Relaxed structures from a DFT study of Ir on Ge's site in GeTe (R3m)

They can include metastable forms and reference structures, such as a clean host or a free molecule. Learned potentials proposed many of the starting structures, and made any amorphous part.

A periodic cell (Ge49IrTe50, charge -2, atomic moments summing to 0.7 μB), relaxed in r2SCAN+rVV10:
100
Lattice="10.4285 -6.0209 -7.205 0 12.0418 -7.205 10.4285 6.0209 7.205" pbc="T T T"
Ir 10.497 5.681 -11.727
Ge 10.484 3.415 -10.927
Ge 8.448 7.106 -10.854
Ge 12.473 7.085 -10.881
Te 10.447 -1.123 -9.373
Te 8.36 2.533 -9.41
Te 12.568 2.516 -9.395
Te 6.265 6.046 -9.365
Te 14.617 6.043 -9.37
Te 4.199 9.719 -9.379
Te 16.698 9.716 -9.374
Te 8.359 9.774 -9.31
Te 12.535 9.768 -9.312
Te 10.438 6.277 -9.103
Ge 10.459 1.154 -7.25
Ge 8.385 4.758 -7.311
Ge 12.549 4.759 -7.284
Ge 6.306 8.377 -7.251
Ge 14.602 8.378 -7.249
Ge 10.45 8.512 -7.142
Te 2.199 10.831 -5.909
Te 10.441 -3.621 -5.762
Te 8.373 0.073 -5.783
Te 12.528 0.07 -5.772
Te 6.272 3.688 -5.766
Te 10.453 3.69 -5.787
Te 14.63 3.681 -5.756
Te 4.198 7.273 -5.798
Te 16.7 7.281 -5.797
Te 6.295 10.923 -5.793
Te 14.598 10.912 -5.79
Te 18.704 10.851 -5.828
Te 10.449 10.968 -5.773
Te 8.358 7.311 -5.732
Te 12.538 7.304 -5.737
Ge 4.139 9.66 -3.795
Ge 16.797 9.673 -3.801
Ge 4.152 2.376 -3.68
Ge 8.352 2.372 -3.664
Ge 12.552 2.373 -3.651
Ge 18.802 5.967 -3.657
Ge 14.638 13.183 -3.65
Ge 10.455 -1.27 -3.647
Ge 6.312 -1.214 -3.605
Ge 14.593 -1.231 -3.606
Ge 16.759 2.372 -3.648
Ge 2.111 5.969 -3.648
Ge 6.273 6 -3.619
Ge 10.443 5.971 -3.628
Ge 14.631 6.008 -3.617
Ge 8.346 9.592 -3.635
Ge 12.555 9.578 -3.63
Ge 6.266 13.19 -3.638
Ge 10.447 13.287 -3.61
Te 2.1 1.268 -2.157
Te 6.258 1.323 -2.167
Te 10.446 1.303 -2.193
Te 4.165 4.899 -2.151
Te 12.536 4.9 -2.156
Te 16.735 4.907 -2.154
Te 6.273 8.498 -2.18
Te 14.618 8.495 -2.172
Te 8.353 12.125 -2.164
Te 12.539 12.111 -2.184
Te 10.453 15.728 -2.195
Te 14.639 1.319 -2.148
Te 18.803 1.264 -2.143
Te 8.351 4.896 -2.148
Te 10.439 8.502 -2.141
Ge 12.527 -0.06 -0.113
Ge 4.231 0.007 -0.09
Ge 8.384 -0.05 -0.108
Ge 16.676 -0.002 -0.077
Ge 18.806 3.495 -0.052
Ge 8.352 7.208 -0.058
Ge 12.572 7.223 -0.069
Ge 6.252 10.774 -0.084
Ge 10.451 10.767 -0.051
Ge 14.665 10.776 -0.092
Ge 8.352 14.415 -0.061
Ge 12.564 14.388 -0.082
Ge 2.089 3.497 -0.039
Ge 6.268 3.6 -0.01
Ge 10.457 3.615 0.001
Ge 14.628 3.588 -0.039
Ge 4.185 7.205 -0.037
Ge 16.729 7.221 -0.048
Te 16.703 2.492 1.436
Te 6.27 6.134 1.449
Te 10.452 6.134 1.428
Te 14.636 6.138 1.435
Te 8.364 9.723 1.443
Te 12.529 9.728 1.438
Te 10.455 13.342 1.421
Te 4.178 2.496 1.464
Te 8.343 2.53 1.46
Te 12.556 2.525 1.453
Ge 8.371 4.756 3.531
Ge 12.541 4.762 3.529
Ge 10.457 8.369 3.575

A periodic cell (Ge49IrTe50, atomic moments summing to 0.6 μB), relaxed in r2SCAN+rVV10:
100
Lattice="10.4285 -6.0209 -7.205 0 12.0418 -7.205 10.4285 6.0209 7.205" pbc="T T T"
Ge 10.454 3.618 -10.892
Ge 8.383 7.172 -10.896
Ge 12.522 7.173 -10.888
Te 10.455 -1.15 -9.407
Te 8.372 2.482 -9.4
Te 12.537 2.482 -9.402
Te 6.287 6.079 -9.401
Te 10.447 6.088 -9.382
Te 14.612 6.085 -9.4
Te 4.197 9.707 -9.401
Te 8.37 9.667 -9.406
Te 12.538 9.666 -9.406
Te 16.7 9.693 -9.398
Ge 10.457 1.152 -7.284
Ge 12.556 4.779 -7.254
Ge 6.267 8.396 -7.275
Ge 14.648 8.398 -7.269
Ge 8.376 4.779 -7.246
Ge 10.469 8.417 -7.24
Ge 8.375 11.989 -7.246
Ge 12.548 11.99 -7.245
Te 1.922 11.008 -5.965
Te 18.991 11.001 -5.954
Te 10.459 -3.67 -5.942
Te 8.368 0.054 -5.797
Te 12.536 0.059 -5.797
Te 6.232 3.652 -5.757
Te 10.456 3.666 -5.79
Te 14.667 3.662 -5.762
Te 4.161 7.314 -5.805
Te 8.363 7.29 -5.794
Te 12.552 7.288 -5.785
Te 16.742 7.315 -5.805
Te 6.247 10.895 -5.791
Te 14.662 10.897 -5.785
Te 10.455 10.922 -5.738
Ge 6.3 -1.261 -3.667
Ge 10.461 -1.3 -3.703
Ge 14.62 -1.267 -3.668
Ge 8.399 2.363 -3.651
Ge 2.111 5.987 -3.665
Ge 6.299 5.993 -3.651
Ge 10.452 5.991 -3.67
Ge 14.628 5.99 -3.65
Ge 18.815 5.991 -3.666
Ge 4.199 9.617 -3.658
Ge 8.373 9.627 -3.655
Ge 16.711 9.607 -3.653
Ge 6.276 13.208 -3.667
Ge 14.634 13.213 -3.665
Ge 4.27 2.401 -3.634
Ge 12.536 2.363 -3.649
Ge 16.683 2.373 -3.61
Ge 12.537 9.621 -3.649
Ge 10.457 13.27 -3.616
Te 10.459 1.224 -2.207
Te 6.291 1.272 -2.184
Te 14.617 1.258 -2.176
Te 4.203 4.875 -2.185
Te 8.368 4.877 -2.194
Te 12.537 4.88 -2.194
Te 16.717 4.871 -2.186
Te 6.269 8.504 -2.178
Te 10.45 8.499 -2.189
Te 14.639 8.501 -2.172
Te 8.366 12.122 -2.187
Te 12.535 12.127 -2.182
Te 1.901 1.153 -2.057
Te 18.986 1.16 -2.072
Te 10.45 15.881 -2.063
Ge 4.193 -0.039 -0.075
Ge 16.73 -0.04 -0.072
Ge 10.455 3.528 -0.077
Ge 2.113 3.603 -0.052
Ge 14.635 3.569 -0.058
Ge 18.81 3.601 -0.053
Ge 12.534 7.176 -0.051
Ge 6.31 10.81 -0.056
Ge 10.456 10.805 -0.061
Ge 14.597 10.807 -0.054
Ge 8.402 14.44 -0.068
Ge 12.522 14.446 -0.07
Ge 6.281 3.571 -0.047
Ge 4.218 7.192 -0.045
Ge 8.373 7.177 -0.049
Ge 16.696 7.183 -0.049
Te 4.193 2.472 1.416
Te 8.366 2.452 1.407
Te 12.539 2.453 1.403
Te 16.719 2.473 1.411
Te 6.295 6.079 1.436
Te 10.449 6.059 1.408
Te 14.607 6.08 1.434
Te 8.376 9.684 1.423
Te 12.521 9.682 1.423
Te 10.459 13.315 1.42
Ge 8.381 4.768 3.538
Ge 12.525 4.778 3.541
Ge 10.459 8.367 3.498
Ir 10.451 6.091 6.921

A periodic cell (Ge49IrTe50, charge +1), relaxed in r2SCAN+rVV10:
100
Lattice="10.4285 -6.0209 -7.205 0 12.0418 -7.205 10.4285 6.0209 7.205" pbc="T T T"
Ge 10.423 3.626 -10.872
Ge 8.352 7.215 -10.867
Ge 12.493 7.214 -10.866
Te 10.421 -1.203 -9.392
Te 8.345 2.411 -9.38
Te 12.499 2.411 -9.38
Te 6.257 6.018 -9.382
Te 10.423 6.024 -9.364
Te 14.59 6.019 -9.383
Te 4.165 9.628 -9.393
Te 8.337 9.626 -9.381
Te 12.508 9.628 -9.382
Te 16.681 9.63 -9.395
Ge 10.42 1.17 -7.252
Ge 6.229 8.436 -7.259
Ge 14.615 8.434 -7.26
Ge 8.328 4.8 -7.231
Ge 12.508 4.802 -7.23
Ge 10.419 8.394 -7.239
Te 10.422 -3.83 -5.974
Te 1.9 10.943 -5.985
Te 18.943 10.944 -5.988
Te 8.345 -0.04 -5.778
Te 12.497 -0.044 -5.78
Te 10.42 3.594 -5.777
Te 8.326 7.218 -5.782
Te 12.517 7.219 -5.784
Te 4.14 7.251 -5.788
Te 16.707 7.252 -5.789
Te 6.21 10.844 -5.787
Te 14.636 10.843 -5.787
Te 6.21 3.589 -5.739
Te 14.635 3.587 -5.738
Te 10.424 10.885 -5.734
Ge 10.42 6.015 -3.652
Ge 10.422 13.116 -3.673
Ge 6.252 -1.226 -3.647
Ge 10.42 -1.198 -3.628
Ge 14.59 -1.224 -3.65
Ge 4.2 2.426 -3.612
Ge 8.337 2.41 -3.629
Ge 12.499 2.412 -3.63
Ge 16.626 2.435 -3.628
Ge 2.063 6.025 -3.646
Ge 6.246 6.018 -3.634
Ge 14.595 6.021 -3.638
Ge 18.778 6.024 -3.647
Ge 4.168 9.628 -3.633
Ge 8.325 9.614 -3.638
Ge 12.516 9.613 -3.637
Ge 16.678 9.629 -3.634
Ge 6.235 13.24 -3.65
Ge 14.611 13.24 -3.65
Te 6.241 1.2 -2.177
Te 10.42 1.183 -2.171
Te 14.599 1.203 -2.183
Te 4.158 4.811 -2.179
Te 8.331 4.816 -2.18
Te 12.511 4.818 -2.183
Te 16.682 4.81 -2.18
Te 6.227 8.43 -2.178
Te 10.419 8.424 -2.186
Te 14.618 8.431 -2.18
Te 8.341 12.03 -2.188
Te 12.504 12.028 -2.189
Te 1.895 1.095 -2.07
Te 18.953 1.092 -2.067
Te 10.424 15.886 -2.046
Ge 4.16 0.003 -0.062
Ge 16.682 0.004 -0.065
Ge 2.081 3.597 -0.056
Ge 18.761 3.598 -0.055
Ge 8.351 14.45 -0.07
Ge 12.492 14.451 -0.068
Ge 8.32 0.015 -0.018
Ge 12.525 0.016 -0.018
Ge 6.245 3.608 -0.037
Ge 10.422 3.609 -0.029
Ge 14.599 3.606 -0.036
Ge 4.168 7.201 -0.019
Ge 8.339 7.224 -0.03
Ge 12.507 7.226 -0.028
Ge 16.673 7.204 -0.019
Ge 6.267 10.841 -0.027
Ge 10.422 10.844 -0.043
Ge 14.578 10.842 -0.029
Te 4.164 2.401 1.419
Te 8.336 2.423 1.431
Te 12.509 2.425 1.432
Te 16.682 2.403 1.42
Te 6.264 6.011 1.431
Te 10.424 6.022 1.421
Te 14.582 6.011 1.434
Te 8.352 9.63 1.43
Te 12.497 9.633 1.43
Te 10.422 13.245 1.413
Ge 8.34 4.81 3.547
Ge 12.505 4.808 3.547
Ge 10.421 8.428 3.541
Ir 10.422 6.02 6.883

A periodic cell (Ge49IrTe50, charge -1), relaxed in r2SCAN+rVV10:
100
Lattice="10.4285 -6.0209 -7.205 0 12.0418 -7.205 10.4285 6.0209 7.205" pbc="T T T"
Ir 10.46 5.592 -11.817
Ge 10.453 3.359 -10.931
Ge 8.476 7.188 -10.827
Ge 12.413 7.173 -10.829
Te 8.37 2.473 -9.465
Te 12.529 2.47 -9.462
Te 10.447 -1.171 -9.374
Te 6.288 6.006 -9.395
Te 14.599 5.998 -9.394
Te 4.194 9.663 -9.386
Te 16.697 9.661 -9.386
Te 8.364 9.77 -9.266
Te 12.528 9.769 -9.262
Te 10.44 6.18 -9.176
Ge 6.283 1.207 -7.212
Ge 10.447 1.196 -7.217
Ge 8.328 4.82 -7.237
Ge 12.562 4.821 -7.237
Ge 6.292 8.435 -7.246
Ge 14.602 8.432 -7.245
Ge 10.448 8.495 -7.203
Te 2.226 10.814 -5.881
Te 18.673 10.82 -5.865
Te 8.378 -0.009 -5.777
Te 12.514 -0.012 -5.777
Te 6.262 3.638 -5.758
Te 10.444 3.646 -5.759
Te 14.626 3.635 -5.758
Te 4.199 7.231 -5.798
Te 8.35 7.248 -5.755
Te 12.543 7.247 -5.754
Te 16.694 7.23 -5.794
Te 6.301 10.872 -5.793
Te 10.445 10.888 -5.783
Te 14.591 10.87 -5.796
Te 10.445 -3.793 -5.718
Ge 4.122 9.711 -3.825
Ge 16.778 9.716 -3.825
Ge 8.357 2.417 -3.665
Ge 12.533 2.419 -3.661
Ge 2.104 5.99 -3.661
Ge 18.788 5.991 -3.661
Ge 6.309 -1.161 -3.589
Ge 10.447 -1.2 -3.605
Ge 14.582 -1.163 -3.585
Ge 4.124 2.407 -3.621
Ge 16.766 2.407 -3.617
Ge 10.442 6.013 -3.609
Ge 6.257 6.057 -3.625
Ge 14.632 6.057 -3.62
Ge 8.322 9.65 -3.624
Ge 12.568 9.648 -3.623
Ge 6.244 13.238 -3.636
Ge 14.64 13.24 -3.638
Ge 10.44 13.305 -3.639
Te 6.26 1.273 -2.167
Te 10.443 1.251 -2.178
Te 14.629 1.272 -2.163
Te 8.357 4.843 -2.172
Te 12.529 4.845 -2.17
Te 6.263 8.455 -2.175
Te 14.632 8.454 -2.175
Te 8.344 12.068 -2.187
Te 12.541 12.068 -2.191
Te 10.445 15.681 -2.169
Te 2.09 1.223 -2.148
Te 18.801 1.222 -2.145
Te 4.146 4.852 -2.146
Te 16.748 4.852 -2.144
Te 10.444 8.5 -2.129
Ge 8.389 -0.023 -0.105
Ge 12.5 -0.03 -0.112
Ge 4.247 0.071 -0.094
Ge 16.649 0.066 -0.09
Ge 8.321 7.247 -0.076
Ge 12.569 7.25 -0.078
Ge 10.444 10.73 -0.068
Ge 6.244 10.845 -0.085
Ge 14.648 10.847 -0.089
Ge 8.342 14.466 -0.071
Ge 12.552 14.462 -0.08
Ge 2.083 3.474 -0.028
Ge 18.804 3.472 -0.029
Ge 6.277 3.642 -0.004
Ge 14.605 3.643 -0.008
Ge 10.442 3.675 0.005
Ge 4.179 7.226 -0.007
Te 4.203 2.433 1.439
Te 16.685 2.434 1.435
Te 6.256 6.08 1.446
Te 10.445 6.095 1.418
Te 14.633 6.085 1.445
Te 8.358 9.667 1.417
Te 12.533 9.669 1.414
Te 8.353 2.497 1.474
Te 12.532 2.499 1.471
Te 10.449 13.395 1.462
Ge 8.374 4.776 3.533
Ge 12.519 4.774 3.531
Ge 10.446 8.436 3.585

A periodic cell (Ge49IrTe50, charge -3), relaxed in r2SCAN+rVV10:
100
Lattice="10.4285 -6.0209 -7.205 0 12.0418 -7.205 10.4285 6.0209 7.205" pbc="T T T"
Ge 10.409 3.606 -10.874
Ge 8.329 7.192 -10.881
Ge 12.532 7.228 -10.762
Te 10.409 -1.231 -9.444
Te 8.327 2.395 -9.411
Te 12.51 2.402 -9.423
Te 6.24 6.007 -9.416
Te 10.374 5.984 -9.371
Te 14.64 5.998 -9.435
Te 4.145 9.615 -9.448
Te 8.338 9.625 -9.431
Te 12.521 9.677 -9.434
Te 16.723 9.656 -9.373
Ge 10.466 1.16 -7.268
Ge 8.363 4.831 -7.302
Ge 12.512 4.795 -7.275
Ge 10.415 8.437 -7.284
Ge 14.606 8.426 -7.292
Ge 6.244 8.471 -7.265
Ge 18.751 8.492 -7.23
Ge 3.993 12.009 -7.241
Ge 16.728 11.989 -7.238
Te 10.279 -3.639 -5.761
Te 12.54 -0.058 -5.779
Te 8.345 0.009 -5.816
Te 6.27 3.619 -5.806
Te 10.441 3.603 -5.813
Te 14.594 3.605 -5.813
Te 4.184 7.219 -5.821
Te 8.345 7.239 -5.816
Te 12.513 7.221 -5.815
Te 16.667 7.226 -5.817
Te 1.977 10.7 -5.778
Te 10.424 10.83 -5.823
Te 14.595 10.819 -5.829
Te 18.784 10.846 -5.765
Te 6.227 10.876 -5.775
Ge 10.417 -1.352 -3.837
Ge 4.124 2.382 -3.757
Ge 4.048 9.684 -3.83
Ge 16.797 9.696 -3.798
Ge 6.24 -1.216 -3.679
Ge 14.608 -1.168 -3.665
Ge 12.517 2.374 -3.653
Ge 2.072 6.002 -3.667
Ge 6.211 6.029 -3.657
Ge 10.441 6.032 -3.691
Ge 14.609 6.042 -3.658
Ge 18.797 6.024 -3.686
Ge 12.536 9.615 -3.663
Ge 8.309 9.663 -3.654
Ge 6.275 13.239 -3.678
Ge 10.426 13.277 -3.653
Ge 14.607 13.255 -3.694
Ge 8.316 2.382 -3.648
Ge 16.716 2.396 -3.648
Te 2.033 1.175 -2.365
Te 6.223 1.208 -2.192
Te 10.417 1.204 -2.195
Te 18.797 1.198 -2.215
Te 4.162 4.792 -2.192
Te 8.361 4.833 -2.229
Te 12.52 4.827 -2.212
Te 16.708 4.833 -2.202
Te 6.246 8.426 -2.206
Te 10.437 8.432 -2.217
Te 14.619 8.434 -2.206
Te 12.538 12.04 -2.209
Te 10.441 15.666 -2.212
Te 14.62 1.298 -2.127
Te 8.426 12.015 -2.136
Ge 6.352 3.647 -0.175
Ge 10.451 3.56 -0.163
Ge 8.331 -0.002 -0.094
Ge 12.497 -0.023 -0.115
Ge 14.59 3.575 -0.116
Ge 18.724 3.634 -0.106
Ge 4.171 7.199 -0.078
Ge 12.535 7.243 -0.1
Ge 8.323 7.266 -0.141
Ge 16.663 7.254 -0.081
Ge 6.228 10.834 -0.104
Ge 14.611 10.808 -0.087
Ge 10.382 10.856 -0.116
Ge 12.509 14.392 -0.13
Ge 1.99 3.431 -0.034
Ir 2.405 1.352 1.264
Te 10.428 6.022 1.347
Te 8.393 2.405 1.362
Te 12.518 2.383 1.356
Te 16.678 2.418 1.397
Te 6.294 6.047 1.371
Te 14.605 6.033 1.395
Te 12.524 9.641 1.389
Te 8.322 9.651 1.363
Te 10.43 13.237 1.392
Te 4.554 2.647 1.679
Ge 12.472 4.794 3.427
Ge 10.396 8.387 3.413
Ge 8.36 4.831 3.529

A periodic cell (Ge49IrTe50, charge -2, atomic moments summing to 0.7 μB), relaxed in r2SCAN+rVV10:
100
Lattice="10.4285 -6.0209 -7.205 0 12.0418 -7.205 10.4285 6.0209 7.205" pbc="T T T"
Ir 10.475 5.648 -11.743
Ge 10.464 3.387 -10.94
Ge 8.493 7.169 -10.851
Ge 12.418 7.161 -10.854
Te 10.453 -1.174 -9.374
Te 8.359 2.464 -9.414
Te 12.556 2.459 -9.413
Te 6.3 6.003 -9.397
Te 14.6 5.998 -9.401
Te 4.2 9.661 -9.387
Te 16.705 9.661 -9.387
Te 8.377 9.757 -9.286
Te 12.523 9.757 -9.281
Te 10.444 6.168 -9.119
Ge 8.339 4.808 -7.25
Ge 6.287 1.226 -7.234
Ge 10.454 1.209 -7.234
Ge 12.569 4.811 -7.249
Ge 6.301 8.439 -7.249
Ge 14.608 8.438 -7.25
Ge 10.453 8.514 -7.214
Te 2.207 10.816 -5.89
Te 18.707 10.824 -5.866
Te 8.374 0.013 -5.779
Te 12.534 0.011 -5.778
Te 6.265 3.633 -5.756
Te 10.453 3.633 -5.772
Te 14.64 3.634 -5.753
Te 4.205 7.231 -5.799
Te 8.36 7.247 -5.763
Te 12.545 7.246 -5.764
Te 16.7 7.234 -5.795
Te 6.302 10.872 -5.799
Te 10.45 10.905 -5.778
Te 14.601 10.867 -5.798
Te 10.451 -3.68 -5.744
Ge 4.121 9.702 -3.805
Ge 16.793 9.707 -3.801
Ge 10.452 -1.223 -3.65
Ge 6.314 -1.159 -3.594
Ge 14.588 -1.16 -3.587
Ge 4.129 2.417 -3.628
Ge 8.366 2.437 -3.647
Ge 12.539 2.439 -3.643
Ge 16.774 2.413 -3.624
Ge 2.116 6.019 -3.636
Ge 10.447 6.039 -3.62
Ge 18.793 6.02 -3.633
Ge 6.271 6.055 -3.627
Ge 14.632 6.053 -3.623
Ge 8.34 9.647 -3.638
Ge 12.56 9.64 -3.636
Ge 6.254 13.248 -3.639
Ge 14.649 13.246 -3.64
Ge 10.448 13.318 -3.645
Te 2.094 1.226 -2.156
Te 18.813 1.227 -2.156
Te 6.265 1.271 -2.166
Te 10.451 1.253 -2.177
Te 14.637 1.27 -2.158
Te 8.366 4.847 -2.168
Te 12.533 4.85 -2.166
Te 6.275 8.457 -2.186
Te 10.448 8.47 -2.158
Te 14.631 8.455 -2.183
Te 8.358 12.065 -2.189
Te 12.542 12.062 -2.192
Te 10.451 15.69 -2.173
Te 4.171 4.848 -2.148
Te 16.735 4.846 -2.146
Ge 8.393 -0.017 -0.114
Ge 12.51 -0.021 -0.116
Ge 4.237 0.068 -0.086
Ge 16.673 0.061 -0.08
Ge 8.334 7.263 -0.067
Ge 12.568 7.268 -0.07
Ge 6.255 10.848 -0.08
Ge 10.45 10.819 -0.054
Ge 14.655 10.848 -0.087
Ge 8.354 14.462 -0.07
Ge 12.551 14.45 -0.081
Ge 18.813 3.549 -0.026
Ge 2.091 3.55 -0.02
Ge 6.28 3.647 -0.004
Ge 14.618 3.647 -0.01
Ge 10.449 3.66 -0.006
Ge 4.191 7.249 -0.026
Te 4.2 2.438 1.446
Te 16.701 2.439 1.435
Te 6.268 6.079 1.445
Te 10.451 6.09 1.419
Te 14.633 6.083 1.442
Te 8.365 9.672 1.42
Te 12.538 9.676 1.414
Te 10.454 13.304 1.427
Te 8.359 2.484 1.466
Te 12.539 2.486 1.464
Ge 8.379 4.804 3.53
Ge 12.526 4.802 3.532
Ge 10.455 8.438 3.571

A periodic cell (Ge49IrTe50, atomic moments summing to 0.6 μB), relaxed in r2SCAN+rVV10:
100
Lattice="10.4285 -6.0209 -7.205 0 12.0418 -7.205 10.4285 6.0209 7.205" pbc="T T T"
Ge 10.453 3.648 -10.889
Ge 8.396 7.226 -10.887
Ge 12.514 7.224 -10.888
Te 10.454 -1.195 -9.405
Te 8.374 2.429 -9.397
Te 12.535 2.43 -9.4
Te 6.294 6.038 -9.4
Te 10.454 6.034 -9.385
Te 14.614 6.034 -9.404
Te 4.193 9.649 -9.405
Te 8.375 9.642 -9.4
Te 12.531 9.637 -9.402
Te 16.715 9.649 -9.406
Ge 10.454 1.194 -7.267
Ge 6.265 8.448 -7.269
Ge 14.647 8.454 -7.272
Ge 8.36 4.825 -7.243
Ge 12.558 4.823 -7.244
Ge 10.457 8.459 -7.243
Te 10.456 -3.782 -5.955
Te 1.955 10.949 -5.963
Te 18.976 10.961 -5.976
Te 8.373 -0.017 -5.798
Te 12.538 -0.009 -5.797
Te 6.243 3.605 -5.754
Te 10.454 3.617 -5.797
Te 14.664 3.611 -5.755
Te 8.36 7.243 -5.795
Te 12.553 7.246 -5.794
Te 4.177 7.26 -5.8
Te 16.736 7.264 -5.806
Te 6.258 10.856 -5.797
Te 14.661 10.859 -5.803
Te 10.457 10.896 -5.75
Ge 6.288 -1.204 -3.658
Ge 10.454 -1.203 -3.668
Ge 14.621 -1.206 -3.658
Ge 8.375 2.424 -3.655
Ge 12.545 2.418 -3.653
Ge 2.102 6.038 -3.656
Ge 6.288 6.042 -3.653
Ge 10.459 6.038 -3.667
Ge 14.635 6.035 -3.651
Ge 18.809 6.041 -3.654
Ge 4.181 9.66 -3.674
Ge 8.365 9.652 -3.654
Ge 12.544 9.653 -3.653
Ge 16.72 9.654 -3.659
Ge 6.271 13.262 -3.659
Ge 14.642 13.26 -3.657
Ge 4.221 2.434 -3.623
Ge 16.724 2.416 -3.612
Ge 10.458 13.26 -3.615
Te 6.28 1.222 -2.192
Te 10.457 1.197 -2.194
Te 14.637 1.216 -2.192
Te 4.198 4.827 -2.192
Te 8.37 4.835 -2.199
Te 12.548 4.834 -2.202
Te 16.719 4.821 -2.19
Te 10.457 8.449 -2.202
Te 6.262 8.459 -2.202
Te 14.649 8.458 -2.2
Te 8.375 12.065 -2.193
Te 12.537 12.063 -2.19
Te 1.918 1.11 -2.056
Te 18.976 1.108 -2.061
Te 10.451 15.874 -2.058
Ge 4.193 0.008 -0.058
Ge 16.726 0.012 -0.064
Ge 2.105 3.618 -0.056
Ge 10.456 3.613 -0.054
Ge 14.632 3.621 -0.052
Ge 18.806 3.614 -0.059
Ge 8.361 7.245 -0.055
Ge 12.539 7.238 -0.053
Ge 10.453 10.858 -0.055
Ge 8.382 14.475 -0.065
Ge 12.535 14.473 -0.058
Ge 8.365 0.02 -0.041
Ge 12.551 0.02 -0.047
Ge 6.283 3.626 -0.047
Ge 4.206 7.233 -0.042
Ge 16.702 7.222 -0.041
Ge 6.295 10.853 -0.049
Ge 14.61 10.853 -0.044
Te 4.201 2.424 1.408
Te 8.373 2.43 1.418
Te 12.54 2.428 1.415
Te 16.714 2.422 1.406
Te 6.296 6.037 1.423
Te 10.451 6.034 1.399
Te 14.611 6.027 1.418
Te 8.376 9.647 1.418
Te 12.527 9.643 1.417
Te 10.454 13.259 1.406
Ge 8.38 4.829 3.536
Ge 12.525 4.828 3.543
Ge 10.448 8.428 3.538
Ir 10.466 6.043 6.911

A periodic cell (Ge24IrTe25, charge -3), relaxed in r2SCAN+rVV10:
50
Lattice="0 0 -10.8076 10.4285 6.0209 -3.6025 0 -12.0418 -3.6025" pbc="T T T"
Te 8.321 -7.236 -16.553
Ge 8.6 -5.016 -14.578
Ge 10.353 -1.232 -14.527
Te 0.074 -9.427 -13.13
Te 2.16 -6 -13.008
Te 4.231 -2.412 -12.961
Te 6.288 1.238 -12.972
Te 8.393 -2.358 -12.922
Te 6.261 -6.067 -12.824
Te 10.362 -6.056 -12.462
Ge 4.237 -7.253 -11.017
Ge 2.023 -3.598 -11.008
Ge 8.289 -0.057 -11.02
Ge 4.228 0.002 -11.046
Ge 10.386 3.936 -10.975
Ge 6.283 -3.718 -10.852
Ge 10.376 -3.564 -10.889
Ge 6.227 3.592 -10.832
Te 2.303 -1.245 -9.527
Te 6.314 -1.147 -9.405
Te 2.031 -8.432 -9.291
Te 4.212 -4.844 -9.324
Te 8.339 -4.783 -9.264
Te 0.088 -4.705 -9.334
Te 4.152 2.395 -9.322
Te 8.307 2.435 -9.221
Ir 0.161 0.092 -8.753
Ge 2.063 -6.112 -7.368
Ge 6.217 -5.978 -7.36
Ge 8.324 -2.469 -7.402
Ge 6.271 1.271 -7.415
Ge 4.111 -2.458 -7.324
Ge 10.353 1.279 -7.251
Ge 8.205 4.737 -7.32
Ge 1.726 0.995 -7.069
Te 0.026 -7.169 -5.753
Te 4.215 -7.215 -5.767
Te 2.155 -3.596 -5.721
Te 6.396 -3.593 -5.731
Te 4.14 -0.045 -5.688
Te 8.339 0.055 -5.72
Te 6.246 3.605 -5.655
Ge 2.116 -8.384 -3.841
Ge 4.092 -4.836 -3.815
Ge 6.166 -1.179 -3.766
Ge 4.034 2.327 -3.784
Ge 8.365 2.353 -3.756
Ge 2.097 -1.273 -3.687
Te 0.027 -2.428 -2.062
Te 2.084 1.202 -2.103

A periodic cell (Ge24IrTe25, charge -3), relaxed in r2SCAN+rVV10:
50
Lattice="0 0 -10.8076 10.4285 6.0209 -3.6025 0 -12.0418 -3.6025" pbc="T T T"
Te 8.287 -7.176 -16.324
Te 10.328 -3.606 -16.281
Ge 10.393 -1.225 -14.851
Ge 6.347 -8.34 -14.726
Ge 8.372 -4.779 -14.645
Te 4.41 -2.546 -12.931
Te 6.271 1.223 -12.852
Te 4.066 -9.623 -12.678
Te 2.022 -6.024 -12.744
Te 6.151 -6.04 -12.75
Te 10.295 -5.968 -12.746
Te 10.306 1.226 -12.657
Te 8.284 -2.404 -12.629
Ir 2.281 -1.532 -11.768
Ge 8.245 -7.175 -11.188
Ge 2.026 -10.688 -11.063
Ge 4.187 -7.224 -11.13
Ge 4.15 -0.025 -11.14
Ge 8.333 0.071 -11.052
Ge 10.288 3.632 -11.065
Ge 2.007 -3.753 -10.888
Ge 6.406 -3.627 -10.922
Te 8.276 2.419 -9.155
Te 2.017 -8.398 -9.107
Te 6.182 -8.431 -9.121
Te 4.083 -4.807 -9.082
Te 8.304 -4.84 -9.07
Te 6.149 -1.207 -9.137
Te 10.359 -1.184 -9.142
Te 1.978 -1.107 -9.027
Ge 0.012 -9.549 -7.565
Ge 6.278 -5.911 -7.568
Ge 8.295 -2.362 -7.611
Ge 4.069 -2.336 -7.522
Ge 4.02 -9.701 -7.411
Ge 2.014 -5.936 -7.409
Ge 10.384 1.358 -7.374
Ge 6.077 1.242 -7.344
Te 6.215 -3.602 -5.586
Te 4.137 0.018 -5.57
Te 8.313 0.05 -5.585
Te 10.274 3.695 -5.614
Te 1.991 -10.819 -5.542
Te 4.098 -7.29 -5.529
Te 2.023 -3.617 -5.542
Ge 4.157 -4.729 -4.074
Ge 2.127 -8.343 -3.938
Ge 6.152 -1.117 -3.939
Ge 8.193 2.354 -3.837
Ge 1.962 -1.276 -3.553
